Relaxed structures: SnGeSi4N8

One point defect at a time was put into SnGeSi4N8: Si-on-N antisite (next to 2 Si); Ge-on-Si antisite; Ge interstitial. The perfect cell has 28 atoms. Its lattice was held, and the atoms relaxed.

SnGeSi4N8 (I-4), relaxed in r2SCAN+rVV10:
{"group": "I-4", "cell": {"a": 6.643, "c": 6.732}, "sites": [["Ge", "2a", 0, 0, 0], ["N", "8g", 0.0392, 0.7682, 0.1564], ["N", "8g", 0.0418, 0.7432, 0.5817], ["Si", "8g", 0.1094, 0.2484, 0.3733], ["Sn", "2d", 0, 0.5, 0.75]]}

A neutral Si-on-N antisite (next to 2 Si) in SnGeSi4N8 (I-4), 28-atom cell, spin-polarized, relaxed in HSE06:
28
Lattice="6.6345 0 0 0 6.6345 0 0 0 6.7401" pbc="T T T"
Ge 0.019 0.02 0.047
N 3.642 1.547 0.519
Si 4.981 2.568 0.8
N 3.124 5.136 0.78
N 6.428 1.59 0.984
Si 1.702 4.192 1.018
N 0.246 5.153 1.088
Sn 3.302 0.139 1.845
N 4.933 3.484 2.248
N 1.79 3.033 2.321
Si 0.695 1.678 2.495
Si 5.873 4.935 2.457
N 1.62 0.283 2.83
N 4.88 6.223 2.837
Ge 3.414 3.134 3.37
N 6.307 1.652 3.859
N 0.182 4.984 3.865
Si 5.091 0.542 4.205
N 3.644 1.422 4.285
Si 1.497 5.984 4.265
N 2.796 4.896 4.818
Sn 6.416 3.324 4.933
N 1.464 0.324 5.71
Si 1.982 3.528 5.682
N 5.163 6.337 5.732
Si 2.769 1.493 5.763
Si 4.045 5.066 6.076
N 4.878 3.582 6.159

A neutral Si-on-N antisite (next to 2 Si) in SnGeSi4N8 (I-4), 28-atom cell, spin-polarized, relaxed in PBEsol:
28
Lattice="6.6531 0 0 0 6.6531 0 0 0 6.7651" pbc="T T T"
Ge 0.02 0.02 0.062
N 3.639 1.554 0.529
Si 4.979 2.581 0.812
N 3.133 5.162 0.779
N 6.442 1.613 0.982
Si 1.714 4.199 1.001
N 0.241 5.143 1.078
Sn 3.31 0.145 1.874
N 1.788 3.051 2.32
N 4.93 3.497 2.271
Si 0.687 1.698 2.503
Si 5.896 4.935 2.466
N 1.595 0.28 2.826
N 4.924 6.252 2.832
Ge 3.4 3.138 3.408
N 6.326 1.671 3.882
N 0.182 4.992 3.888
Si 5.12 0.541 4.223
N 3.641 1.382 4.296
Si 1.499 6.006 4.274
N 2.835 4.926 4.798
Sn 6.452 3.333 4.991
N 1.467 0.312 5.737
Si 2.031 3.535 5.678
Si 2.778 1.477 5.787
N 5.187 6.362 5.759
Si 4.06 5.097 6.097
N 4.865 3.586 6.176

A neutral Si-on-N antisite (next to 2 Si) in SnGeSi4N8 (I-4), 28-atom cell, spin-polarized, relaxed in r2SCAN:
28
Lattice="6.6502 0 0 0 6.6502 0 0 0 6.7452" pbc="T T T"
Ge 0.018 0.019 0.05
N 3.653 1.547 0.516
Si 4.988 2.572 0.804
N 3.129 5.153 0.778
N 6.436 1.594 0.987
Si 1.706 4.205 1.008
N 0.247 5.163 1.091
Sn 3.311 0.141 1.855
N 1.791 3.036 2.306
N 4.936 3.497 2.25
Si 0.696 1.682 2.496
Si 5.886 4.943 2.461
N 1.618 0.287 2.837
N 4.9 6.237 2.843
Ge 3.409 3.138 3.371
N 6.317 1.659 3.857
N 0.191 4.987 3.864
Si 5.104 0.549 4.21
N 3.652 1.419 4.294
Si 1.5 5.996 4.267
N 2.811 4.919 4.82
Sn 6.439 3.328 4.95
N 1.463 0.324 5.713
Si 1.999 3.536 5.675
N 5.182 6.349 5.733
Si 2.769 1.494 5.77
Si 4.06 5.083 6.083
N 4.89 3.595 6.172

A neutral Si-on-N antisite (next to 2 Si) in SnGeSi4N8 (I-4), 28-atom cell, spin-polarized, relaxed in r2SCAN+rVV10:
28
Lattice="6.6425 0 0 0 6.6425 0 0 0 6.732" pbc="T T T"
Ge 0.018 0.019 0.056
N 3.645 1.544 0.517
Si 4.977 2.57 0.804
N 3.127 5.151 0.778
N 6.43 1.599 0.982
Si 1.709 4.198 1.002
N 0.243 5.146 1.083
Sn 3.307 0.143 1.86
N 1.792 3.034 2.302
N 4.922 3.491 2.252
Si 0.693 1.685 2.49
Si 5.88 4.932 2.457
N 1.606 0.284 2.823
N 4.903 6.232 2.832
Ge 3.403 3.13 3.371
N 6.31 1.662 3.852
N 0.19 4.978 3.86
Si 5.102 0.547 4.202
N 3.642 1.405 4.278
Si 1.495 5.991 4.256
N 2.816 4.923 4.803
Sn 6.437 3.323 4.953
N 1.459 0.323 5.704
Si 2.011 3.534 5.655
N 5.179 6.346 5.725
Si 2.764 1.489 5.758
Si 4.058 5.083 6.071
N 4.877 3.59 6.157

A neutral Ge-on-Si antisite in SnGeSi4N8 (I-4), 28-atom cell, relaxed in HSE06:
28
Lattice="6.6345 0 0 0 6.6345 0 0 0 6.7401" pbc="T T T"
Ge 6.624 0.013 0.032
N 3.05 5.022 0.541
N 3.6 1.633 0.552
Si 4.967 2.601 0.857
Si 1.668 4.059 0.855
N 6.365 1.555 1.056
N 0.249 5.099 1.06
Sn 3.328 0.01 1.648
N 1.779 3.078 2.316
N 4.845 3.564 2.311
Si 0.718 1.673 2.5
Si 5.885 4.973 2.51
N 1.704 0.308 2.736
N 4.917 6.358 2.806
Ge 3.324 3.29 3.363
N 6.364 1.678 3.919
N 0.207 4.879 3.923
Si 4.984 0.705 4.222
Ge 1.651 5.919 4.233
N 3.571 1.76 4.425
N 3.13 4.803 4.426
Sn 6.63 3.279 5.061
N 5.104 6.377 5.697
N 1.532 0.31 5.768
Si 2.601 1.7 5.9
Si 4.069 4.951 5.89
N 1.615 3.068 6.186
N 5.039 3.585 6.197

A neutral Ge-on-Si antisite in SnGeSi4N8 (I-4), 28-atom cell, relaxed in PBEsol:
28
Lattice="6.6531 0 0 0 6.6531 0 0 0 6.7651" pbc="T T T"
Ge 6.642 0.013 0.032
N 3.063 5.029 0.546
N 3.606 1.644 0.557
Si 4.982 2.609 0.861
Si 1.671 4.07 0.859
N 6.387 1.565 1.056
N 0.247 5.108 1.061
Sn 3.337 0.01 1.654
N 1.779 3.09 2.328
N 4.864 3.571 2.324
Si 0.718 1.679 2.509
Si 5.903 4.987 2.518
N 1.7 0.303 2.741
N 4.938 6.38 2.812
Ge 3.333 3.299 3.375
N 6.386 1.675 3.936
N 0.201 4.9 3.943
Si 4.996 0.706 4.239
Ge 1.657 5.936 4.25
N 3.578 1.759 4.439
N 3.144 4.821 4.438
Sn 6.649 3.287 5.08
N 5.112 6.399 5.722
N 1.542 0.308 5.794
Si 2.609 1.704 5.921
Si 4.079 4.967 5.911
N 1.627 3.081 6.206
N 5.047 3.592 6.217

A neutral Ge-on-Si antisite in SnGeSi4N8 (I-4), 28-atom cell, relaxed in r2SCAN:
28
Lattice="6.6502 0 0 0 6.6502 0 0 0 6.7452" pbc="T T T"
Ge 6.639 0.013 0.031
N 3.61 1.638 0.549
N 3.055 5.033 0.538
Si 4.978 2.604 0.857
Si 1.672 4.071 0.855
N 6.379 1.559 1.059
N 0.251 5.111 1.063
Sn 3.336 0.01 1.65
N 1.783 3.084 2.315
N 4.857 3.574 2.311
Si 0.721 1.676 2.503
Si 5.897 4.985 2.512
N 1.706 0.311 2.741
N 4.931 6.371 2.811
Ge 3.332 3.298 3.365
N 6.377 1.681 3.918
N 0.208 4.891 3.922
Si 4.996 0.709 4.225
Ge 1.655 5.929 4.236
N 3.581 1.764 4.431
N 3.137 4.812 4.431
Sn 6.646 3.286 5.066
N 5.115 6.391 5.699
N 1.536 0.313 5.771
Si 2.605 1.704 5.905
Si 4.08 4.963 5.895
N 1.62 3.073 6.195
N 5.05 3.596 6.206

A neutral Ge-on-Si antisite in SnGeSi4N8 (I-4), 28-atom cell, relaxed in r2SCAN+rVV10:
28
Lattice="6.6425 0 0 0 6.6425 0 0 0 6.732" pbc="T T T"
Ge 6.631 0.012 0.031
N 3.054 5.024 0.541
N 3.603 1.639 0.552
Si 4.973 2.602 0.856
Si 1.67 4.066 0.854
N 6.374 1.559 1.053
N 0.248 5.102 1.057
Sn 3.332 0.01 1.647
N 1.778 3.083 2.315
N 4.854 3.568 2.31
Si 0.72 1.674 2.498
Si 5.89 4.98 2.507
N 1.7 0.307 2.731
N 4.928 6.367 2.802
Ge 3.328 3.294 3.358
N 6.372 1.676 3.914
N 0.205 4.89 3.919
Si 4.99 0.708 4.217
Ge 1.653 5.923 4.228
N 3.574 1.759 4.419
N 3.136 4.81 4.419
Sn 6.638 3.282 5.056
N 5.107 6.386 5.692
N 1.537 0.31 5.764
Si 2.602 1.702 5.893
Si 4.075 4.957 5.883
N 1.622 3.073 6.179
N 5.041 3.589 6.19

A neutral Ge interstitial in SnGeSi4N8 (I-4), 28-atom cell, relaxed in HSE06:
29
Lattice="6.6345 0 0 0 6.6345 0 0 0 6.7401" pbc="T T T"
Ge 6.572 6.627 0.022
N 3.533 1.558 0.563
N 3.045 5.063 0.628
Si 4.905 2.545 0.693
Si 1.663 4.114 0.861
N 6.247 1.493 0.963
N 0.292 5.152 0.985
Sn 3.224 0.034 1.804
N 5.113 3.508 2.078
N 1.482 3.143 2.206
Si 0.503 1.743 2.417
Si 5.981 4.943 2.413
N 1.508 0.408 2.785
N 4.91 6.224 2.762
Ge 4.372 2.76 3.652
Ge 2.262 3.52 3.805
N 6.036 1.751 3.871
N 0.211 5.023 3.931
Si 1.499 6.148 4.249
Si 4.968 0.347 4.28
N 3.554 1.248 4.491
N 2.866 5.171 4.52
Sn 0.123 3.32 5.124
N 1.308 0.432 5.674
N 5.133 6.192 5.76
Si 2.539 1.623 5.891
Si 3.928 4.974 5.907
N 4.871 3.487 5.952
N 1.647 3.027 6.35

A neutral Ge interstitial in SnGeSi4N8 (I-4), 28-atom cell, relaxed in PBEsol:
29
Lattice="6.6531 0 0 0 6.6531 0 0 0 6.7651" pbc="T T T"
Ge 6.594 6.645 0.024
N 3.536 1.561 0.559
N 3.06 5.082 0.638
Si 4.911 2.549 0.698
Si 1.676 4.126 0.867
N 6.267 1.505 0.958
N 0.291 5.153 0.979
Sn 3.234 0.043 1.824
N 5.132 3.516 2.083
N 1.492 3.145 2.214
Si 0.495 1.751 2.426
Si 6.003 4.952 2.419
N 1.493 0.398 2.785
N 4.945 6.251 2.761
Ge 4.387 2.786 3.681
Ge 2.255 3.519 3.837
N 6.066 1.751 3.896
N 0.212 5.035 3.95
Si 4.994 0.348 4.293
Si 1.507 6.166 4.262
N 3.555 1.235 4.49
N 2.886 5.191 4.525
Sn 0.102 3.337 5.167
N 1.312 0.432 5.693
N 5.148 6.212 5.785
Si 2.55 1.624 5.9
Si 3.933 4.997 5.929
N 4.861 3.495 5.981
N 1.665 3.041 6.365

A neutral Ge interstitial in SnGeSi4N8 (I-4), 28-atom cell, relaxed in r2SCAN:
29
Lattice="6.6502 0 0 0 6.6502 0 0 0 6.7452" pbc="T T T"
Ge 6.589 6.641 0.02
N 3.544 1.56 0.561
N 3.049 5.074 0.626
Si 4.917 2.547 0.695
Si 1.666 4.122 0.859
N 6.26 1.492 0.965
N 0.293 5.163 0.987
Sn 3.232 0.034 1.809
N 5.123 3.523 2.071
N 1.488 3.142 2.201
Si 0.51 1.741 2.415
Si 5.988 4.957 2.412
N 1.513 0.41 2.794
N 4.923 6.238 2.771
Ge 4.382 2.779 3.657
Ge 2.264 3.527 3.808
N 6.054 1.752 3.868
N 0.216 5.033 3.925
Si 4.98 0.362 4.284
Si 1.501 6.155 4.253
N 3.567 1.259 4.504
N 2.871 5.185 4.528
Sn 0.119 3.329 5.126
N 1.312 0.43 5.676
N 5.148 6.207 5.759
Si 2.542 1.623 5.9
Si 3.941 4.991 5.913
N 4.881 3.502 5.966
N 1.649 3.027 6.358

A neutral Ge interstitial in SnGeSi4N8 (I-4), 28-atom cell, relaxed in r2SCAN+rVV10:
29
Lattice="6.6425 0 0 0 6.6425 0 0 0 6.732" pbc="T T T"
Ge 6.581 6.634 0.023
N 3.538 1.558 0.56
N 3.048 5.071 0.627
Si 4.908 2.545 0.692
Si 1.668 4.119 0.86
N 6.254 1.496 0.96
N 0.292 5.152 0.981
Sn 3.229 0.036 1.811
N 5.112 3.52 2.067
N 1.488 3.138 2.2
Si 0.508 1.74 2.411
Si 5.981 4.949 2.407
N 1.504 0.404 2.783
N 4.925 6.235 2.76
Ge 4.375 2.776 3.651
Ge 2.262 3.521 3.804
N 6.05 1.752 3.864
N 0.212 5.024 3.922
Si 1.498 6.147 4.244
Si 4.979 0.361 4.275
N 3.56 1.25 4.486
N 2.871 5.181 4.513
Sn 0.118 3.325 5.124
N 1.31 0.429 5.666
N 5.142 6.203 5.752
Si 2.54 1.621 5.884
Si 3.936 4.987 5.901
N 4.871 3.496 5.951
N 1.651 3.024 6.347
